CoPt2Al4 (C2/m)

CoPt2Al4 was built from IrPt2Ge4 (C2/m) by replacing Ge by Al, then replacing Ir by Co.

Method
PBEsol: plane-wave DFT (VASP), gave the structure
SevenNet-0: machine-learned potential, relaxed for itself

Computing times, on virtual CPUs of a shared Intel Xeon server
Method | k-points | One run
PBEsol (VASP) | 12×7×12 | 2.3 min on 4 CPUs
r2SCAN (VASP) | 12×7×12 | 8.4 min on 4 CPUs
SevenNet-0 | n/a | under 1 s on 1 CPU
One run is the wall time to compute the 7-atom cell from scratch, at fixed geometry with those k-points, plus any analysis of its bands, orbitals and charges, which differs between methods.

The properties listed below are for a state with no moment on Co. The density of states is a broadened average over interpolated bands, and can be 20% or more from the value at the Fermi level itself.

Structure
The crystal is monoclinic (C2/m). Its primitive cell in extended XYZ format, in Å:
7
Lattice="0 2.8534 0 -2.9966 0 5.4618 6.5649 -1.4267 -0.0144" pbc="T T T"
Al -0.144 0 2.384
Al 3.712 1.427 3.063
Al 4.671 0 0.565
Al -1.103 1.427 4.883
Co 0 0 0
Pt 2.307 0 1.512
Pt 1.261 1.427 3.935

Properties
Property | PBEsol | SevenNet-0
Formation energy (eV/atom) | −0.576 | −0.659
Volume per atom (Å³) | 14.60 | 15.29
Density of states at E_F (states/eV per atom) | 0.39 | n/a

It has no band gap in PBEsol, and the states at the Fermi level are mainly Co d and Pt d.

Stability
At 0 K, SevenNet-0 finds it unstable against strain.